MgSnAsSb (R3m)

This crystal was built from ZnSnAsSb (R3m) by replacing Zn by Mg.

The geometry is from r2SCAN (our DFT code, 500 eV cutoff) under symmetry constraints. Single-point runs followed with the hybrid HSE06 (VASP). Values from PBEsol (our DFT code) and the machine-learned potential SevenNet-l3i5 follow a separate relaxation.

Computing times, on virtual CPUs of a shared AMD EPYC server
Method | k-points | One run
r2SCAN (our DFT code) | 11×11×11 | 1.8 min on 1 CPU
r2SCAN (VASP) | 11×11×11 | not given
PBEsol (our DFT code) | 11×11×11 | 2.1 min on 1 CPU
revTPSS (VASP) | 11×11×11 | not given
TM (VASP) | 11×11×11 | not given
HSE06 (VASP) | 10×10×10 | not given
HSEsol+SOC (our DFT code) | 6×6×6 | 2 min on 8 CPUs
SevenNet-l3i5 | n/a | under 1 s on 1 CPU
One run is the wall time to compute the 4-atom cell from scratch, at fixed geometry with those k-points, plus any analysis of its bands, orbitals and charges, which differs between methods. HSE06 (VASP) takes its exact exchange from every second k-point along each axis.

Spin-orbit coupling is left out of the properties listed below, though the crystal holds Sb.

The crystal is trigonal (R3m). Its primitive cell in fractional coordinates:
a, b, c = 4.433, 4.433, 7.708 Å; α, β, γ = 90°, 106.71°, 120°
Mg 0.9989 0.9995 0.9984
As 0.2922 0.6461 0.9382
Sn 0.0576 0.5288 0.5864
Sb 0.2726 0.1363 0.4088

Mg has 3 As at 2.60 and 1 Sb at 2.98 Å; Sn has 1 As at 2.56 and 3 Sb at 2.87 Å.

Property | Method and value
Band gap (eV) | r2SCAN gives 0.39, HSE06 gives 0.63, PBEsol gives 0.11
Formation energy (eV/atom) | r2SCAN gives −0.321, PBEsol gives −0.192, SevenNet-l3i5 gives −0.218
Volume per atom (Å³) | r2SCAN gives 30.93, PBEsol gives 30.46, SevenNet-l3i5 gives 31.55
Bulk modulus (GPa) | PBEsol gives 39, SevenNet-l3i5 gives 36
Harmonic-mean electron mass (m_e) | r2SCAN gives 0.056
Harmonic-mean hole mass (m_e) | r2SCAN gives 0.14
Shear modulus (GPa) | PBEsol gives 16, SevenNet-l3i5 gives 10

In r2SCAN the gap is direct; the valence edge is mainly As p and Sb p; the conduction edge is mainly Sb p and Sn s.

At 0 K, PBEsol finds no imaginary vibration at the zone centre.